Relaxed structures: In2O3

In In2O3, one In atom in 12 was replaced by W or Pb. All runs used one cell of 30 atoms, in which the atoms and the lattice relaxed.

W substituting for In in In2O3 (R-3c), 1 in 12, relaxed in r2SCAN (VASP):
30
Lattice="-5.5677 0 0 2.7839 4.8218 0 0 0 -14.6573" pbc="T T T"
In 0 3.215 -14.29
O -1.948 0.18 -13.47
O -4.438 1.597 -13.47
O -1.966 3.045 -13.47
In 0 0 -12.576
In -2.784 1.607 -11.869
O -0.819 1.44 -11.04
O 1.946 3.393 -11.04
O -1.127 4.811 -11.04
In 0 3.215 -10.137
In 0 0 -9.481
O 0.847 1.77 -8.617
O -1.675 3.203 -8.617
O 0.828 4.67 -8.617
In -2.784 1.607 -7.815
In 0 3.215 -6.928
O -4.031 0.556 -5.998
O -1.249 1.053 -5.998
O -3.071 3.213 -5.998
W 0 0 -5.144
In -2.784 1.607 -4.384
O 0.737 1.363 -3.677
O -1.972 3.502 -3.677
O 1.235 4.778 -3.677
In 0 3.215 -2.789
In 0 0 -1.963
O -0.849 1.808 -1.251
O 1.643 3.182 -1.251
O -0.794 4.653 -1.251
In -2.784 1.607 -0.324

W substituting for In in In2O3 (R-3c), 1 in 12, relaxed in PBE (VASP):
30
Lattice="-5.628 0 0 2.814 4.874 0 0 0 -14.9407" pbc="T T T"
In 0 3.249 -14.567
O -1.971 0.182 -13.731
O -4.485 1.615 -13.731
O -1.987 3.076 -13.731
In 0 0 -12.83
In -2.814 1.625 -12.12
O -0.831 1.455 -11.261
O 1.969 3.427 -11.261
O -1.139 4.866 -11.261
In 0 3.249 -10.355
In 0 0 -9.697
O 0.845 1.783 -8.792
O -1.692 3.251 -8.792
O 0.847 4.714 -8.792
In -2.814 1.625 -8.035
In 0 3.249 -7.092
O -4.072 0.518 -6.072
O -1.226 1.089 -6.072
O -3.143 3.268 -6.072
W 0 0 -5.218
In -2.814 1.625 -4.465
O 0.748 1.375 -3.741
O -1.997 3.539 -3.741
O 1.249 4.834 -3.741
In 0 3.249 -2.817
In 0 0 -1.993
O -0.856 1.826 -1.269
O 1.661 3.219 -1.269
O -0.804 4.702 -1.269
In -2.814 1.625 -0.328

Pb substituting for In in In2O3 (R-3c), 1 in 12, relaxed in r2SCAN (VASP):
30
Lattice="-5.557 0 0 2.7785 4.8125 0 0 0 -14.6603" pbc="T T T"
In 0 3.208 -14.286
O -1.957 0.178 -13.43
O -4.425 1.605 -13.43
O -1.954 3.029 -13.43
In 0 0 -12.588
In -2.779 1.604 -11.878
O -0.824 1.429 -11.013
O 1.953 3.385 -11.013
O -1.129 4.812 -11.013
In 0 3.208 -10.164
In 0 0 -9.474
O 0.82 1.77 -8.582
O -1.656 3.218 -8.582
O 0.836 4.638 -8.582
In -2.779 1.604 -7.719
In 0 3.208 -7.06
O -3.474 0.172 -6.117
O -1.191 1.718 -6.117
O -3.671 2.923 -6.117
Pb 0 0 -5.312
In -2.779 1.604 -4.495
O -1.667 0.013 -3.602
O -4.712 1.437 -3.602
O -1.956 3.362 -3.602
In 0 3.208 -2.734
In 0 0 -2.059
O -0.819 1.777 -1.187
O 1.649 3.215 -1.187
O -0.83 4.634 -1.187
In -2.779 1.604 -0.34

Pb substituting for In in In2O3 (R-3c), 1 in 12, relaxed in PBE (VASP):
30
Lattice="-5.6183 0 0 2.8092 4.8656 0 0 0 -14.8578" pbc="T T T"
In 0 3.244 -14.476
O -1.978 0.181 -13.612
O -4.473 1.622 -13.612
O -1.977 3.063 -13.612
In 0 0 -12.753
In -2.809 1.622 -12.037
O -3.952 0 -11.16
O -0.833 1.443 -11.16
O 1.976 3.423 -11.16
In 0 3.244 -10.301
In 0 0 -9.6
O 0.829 1.792 -8.696
O -1.672 3.252 -8.696
O 0.843 4.687 -8.696
In -2.809 1.622 -7.828
In 0 3.244 -7.157
O -3.534 0.177 -6.205
O -1.196 1.717 -6.205
O -3.698 2.971 -6.205
Pb 0 0 -5.363
In -2.809 1.622 -4.561
O -1.684 0.011 -3.657
O -4.766 1.453 -3.657
O -1.977 3.401 -3.657
In 0 3.244 -2.767
In 0 0 -2.079
O -0.829 1.799 -1.206
O 1.666 3.248 -1.206
O -0.837 4.685 -1.206
In -2.809 1.622 -0.341
